Computed properties of La3Tl3S3Te2Se (Cm)

This crystal was modelled from LaTlSSe (R3m) by replacing 66.7% of the Se by Te in an ordered pattern.

We optimised the atoms and lattice with plane-wave HSE06 in our DFT code, keeping the symmetry. We then ran G0W0@r2SCAN (VASP) on the result. For comparison we relaxed it with r2SCAN (our DFT code).

Computing times, on virtual CPUs of a shared AMD EPYC server
Method | k-points | One run
HSE06 (our DFT code) | 3×3×3 | 97 s on 2 CPUs
r2SCAN (our DFT code) | 4×4×4 | 2.2 min on 1 CPU
r2SCAN+SOC (our DFT code) | 4×4×4 | 97 s on 4 CPUs
DD-RSH-CAM (our DFT code) | 3×3×2 | 1.7 min on 2 CPUs
G0W0@r2SCAN (VASP) | 2×2×2 | not given
evGW@r2SCAN (VASP) | 2×2×2 | not given
One run is the wall time to compute the 12-atom cell from scratch, at fixed geometry with those k-points, plus any analysis of its bands, orbitals and charges, which differs between methods. One run of DD-RSH-CAM (our DFT code) leaves out the run for its permittivity. Semilocal runs correct the energies, forces and stresses of HSE06 (our DFT code) for a coarse k-mesh, and a single run's time leaves them out.

The G0W0@r2SCAN gap is rough, as its basis and k-mesh aren't fully converged. Spin-orbit coupling is left out of the properties listed below, though the crystal holds Te and Tl. The formation energy's elemental references include the S8 molecule.

{"space_group": "Cm (No. 8)", "abc_angstrom": [7.658, 13.267, 8.219], "angles": [90, 108.21, 90], "sites": [["S", "2a", 0.2334, 0, 0.6881], ["S", "4b", 0.2288, 0.3307, 0.6885], ["Te", "4b", 0.2542, 0.1665, 0.2623], ["Se", "2a", 0.7662, 0, 0.2996], ["La", "4b", 0.0043, 0.1634, 0.5215], ["La", "2a", 0.5142, 0, 0.5205], ["Tl", "2a", 0.978, 0, 0.0121], ["Tl", "4b", 0.0125, 0.3447, 0.005]]}

Method | Band gap (eV) | Formation energy (eV/atom) | Volume per atom (Å³) | Harmonic-mean electron mass (m_e)
HSE06 | 2.32 | −1.553 | 33.05 | n/a
G0W0@r2SCAN | 2.73 | n/a | n/a | n/a
r2SCAN | 1.95 | −1.607 | 32.88 | 0.956

In HSE06 the gap is indirect. evGW@r2SCAN tends to overestimate gaps. The self-consistent evGW@r2SCAN in the program VASP gives a band gap of 3.20 eV.

At 0 K, HSE06 finds no imaginary vibration at the zone centre.